Relaxed structures: MgB2

In MgB2, every B atom was replaced by C, Ga or In. Each began in the structure of MgB2, and the atoms and the lattice relaxed within its symmetry.

MgB2 (P6/mmm), relaxed in vdW-DF3-opt2 (Quantum ESPRESSO):
{"group": "P6/mmm", "cell": {"a": 3.07, "c": 3.511}, "sites": [["B", "2d", "1/3", "2/3", 0.5], ["Mg", "1a", 0, 0, 0]]}

MgB2 (P6/mmm), relaxed in LAK (VASP):
{"group": "P6/mmm", "cell": {"a": 3.065, "c": 3.492}, "sites": [["B", "2d", "1/3", "2/3", 0.5], ["Mg", "1a", 0, 0, 0]]}

MgGa2 (P6/mmm), relaxed in r2SCAN (VASP):
{"group": "P6/mmm", "cell": {"a": 4.527, "c": 3.042}, "sites": [["Ga", "2d", "1/3", "2/3", 0.5], ["Mg", "1a", 0, 0, 0]]}

MgGa2 (P6/mmm), relaxed in PBEsol (VASP):
{"group": "P6/mmm", "cell": {"a": 4.54, "c": 3.027}, "sites": [["Ga", "2d", "1/3", "2/3", 0.5], ["Mg", "1a", 0, 0, 0]]}

MgGa2 (P6/mmm), relaxed in vdW-DF3-opt2 (Quantum ESPRESSO):
{"group": "P6/mmm", "cell": {"a": 4.579, "c": 3.055}, "sites": [["Ga", "2d", "1/3", "2/3", 0.5], ["Mg", "1a", 0, 0, 0]]}

MgGa2 (P6/mmm), relaxed in LAK (VASP):
{"group": "P6/mmm", "cell": {"a": 4.58, "c": 3.058}, "sites": [["Ga", "2d", "1/3", "2/3", 0.5], ["Mg", "1a", 0, 0, 0]]}

MgC2 (P6/mmm), held on the lattice of MgB2, relaxed in r2SCAN (VASP):
{"group": "P6/mmm", "cell": {"a": 3.065, "c": 3.512}, "sites": [["C", "2d", "1/3", "2/3", 0.5], ["Mg", "1a", 0, 0, 0]]}

MgC2 (P6/mmm), held on the lattice of MgB2, relaxed in PBEsol (VASP):
{"group": "P6/mmm", "cell": {"a": 3.063, "c": 3.502}, "sites": [["C", "2d", "1/3", "2/3", 0.5], ["Mg", "1a", 0, 0, 0]]}

MgC2 (P6/mmm), held on the lattice of MgB2, relaxed in vdW-DF3-opt2 (Quantum ESPRESSO):
{"group": "P6/mmm", "cell": {"a": 3.07, "c": 3.511}, "sites": [["C", "2d", "1/3", "2/3", 0.5], ["Mg", "1a", 0, 0, 0]]}

MgC2 (P6/mmm), held on the lattice of MgB2, relaxed in LAK (VASP):
{"group": "P6/mmm", "cell": {"a": 3.065, "c": 3.492}, "sites": [["C", "2d", "1/3", "2/3", 0.5], ["Mg", "1a", 0, 0, 0]]}
